Relaxed structures: Pt2Ni3Cu

The outermost plane of Ni on both faces of a (001) film of Pt2Ni3Cu was replaced by Co, Pd or Ir. The film has 12 atoms in its cell. They relaxed, at the in-plane lattice that an earlier step gave it.

A (001) film of Pt2Ni3Cu, about 12 Å thick ({101} on the underlying tetragonal axes), relaxed in LDA (Quantum ESPRESSO) (doubtful):
12
Lattice="4.3607 0 0 0 2.6214 0 0 0 23.3323" pbc="T T F"
Pt 1.23 0 6.511
Ni 3.406 1.311 6.578
Ni 1.901 1.311 8.547
Cu 4.086 0 8.565
Pt 2.555 0 10.585
Ni 0.365 1.311 10.588
Pt 0.911 0 12.747
Ni 3.101 1.311 12.745
Cu 3.742 0 14.768
Ni 1.566 1.311 14.785
Pt 2.236 0 16.821
Ni 0.06 1.311 16.755

A (001) film of Pt2Ni3Cu, about 12 Å thick ({101} on the underlying tetragonal axes), with Co for the outermost Ni, spin-polarized, relaxed in LDA (Quantum ESPRESSO):
12
Lattice="4.3607 0 0 0 2.6214 0 0 0 23.3363" pbc="T T F"
Pt 1.125 0 6.486
Co 3.294 1.311 6.574
Ni 1.884 1.311 8.523
Cu 4.059 0 8.566
Pt 2.533 0 10.584
Ni 0.341 1.311 10.59
Ni 3.126 1.311 12.746
Pt 0.934 0 12.753
Cu 3.768 0 14.77
Ni 1.582 1.311 14.813
Co 0.173 1.311 16.762
Pt 2.342 0 16.85

A (001) film of Pt2Ni3Cu, about 12 Å thick ({101} on the underlying tetragonal axes), with Pd for the outermost Ni, relaxed in LDA (Quantum ESPRESSO) (doubtful):
12
Lattice="4.3607 0 0 0 2.6214 0 0 0 23.3363" pbc="T T F"
Pd 3.481 1.311 6.359
Pt 1.305 0 6.513
Cu 4.09 0 8.556
Ni 1.905 1.311 8.567
Pt 2.563 0 10.594
Ni 0.371 1.311 10.582
Pt 0.904 0 12.742
Ni 3.095 1.311 12.755
Cu 3.737 0 14.781
Ni 1.562 1.311 14.769
Pt 2.161 0 16.824
Pd 4.346 1.311 16.978

A (001) film of Pt2Ni3Cu, about 12 Å thick ({101} on the underlying tetragonal axes), with Ir for the outermost Ni, spin-polarized, relaxed in LDA (Quantum ESPRESSO):
12
Lattice="4.3607 0 0 0 2.6214 0 0 0 23.3363" pbc="T T F"
Pt 2.827 0 6.002
Ir 0.646 1.311 6.596
Ni 2.826 1.311 8.159
Cu 0.646 0 8.788
Pt 2.826 0 10.303
Ni 0.645 1.311 10.863
Ni 2.821 1.311 12.473
Pt 0.64 0 13.033
Cu 2.821 0 14.549
Ni 0.64 1.311 15.178
Ir 2.82 1.311 16.74
Pt 0.64 0 17.334
